Relaxed structures: GaAlP2

The amount of Si in GaAlP2 was varied, by putting it in place of one Ga atom in cells of 28 and 16 atoms. In each cell the atoms and the lattice relaxed.

Si substituting for Ga in GaAlP2 (R3m), 14.3% Si, relaxed in PBE (VASP):
{"group": "R3", "cell": {"a": 10.242, "c": 19.105}, "sites": [["Al", "3a", 0, 0, 0.4993], ["Al", "9b", 0.0466, 0.2352, 0.1667], ["Al", "9b", 0.143, 0.7153, 0.5006], ["Ga", "9b", 0.0509, 0.2384, 0.6652], ["Ga", "9b", 0.1409, 0.713, 0.9996], ["P", "3a", 0, 0, 0.3754], ["P", "3a", 0, 0, 0.8794], ["P", "9b", 0.0455, 0.23, 0.0413], ["P", "9b", 0.046, 0.2378, 0.5403], ["P", "9b", 0.142, 0.714, 0.875], ["P", "9b", 0.146, 0.7173, 0.3765], ["Si", "3a", 0, 0, 0.0006]]}

Si substituting for Ga in GaAlP2 (R3m), 25% Si, relaxed in PBE (VASP):
{"group": "R3m", "cell": {"a": 7.756, "c": 18.976}, "sites": [["Al", "3a", 0, 0, 0.4999], ["Al", "9b", 0.0024, 0.5012, 0.4994], ["Ga", "9b", 0.168, 0.3359, 0.3343], ["P", "3a", 0, 0, 0.1223], ["P", "3a", 0, 0, 0.6246], ["P", "9b", 0.0003, 0.5002, 0.1258], ["P", "9b", 0.0066, 0.5033, 0.6254], ["Si", "3a", 0, 0, 0.9985]]}
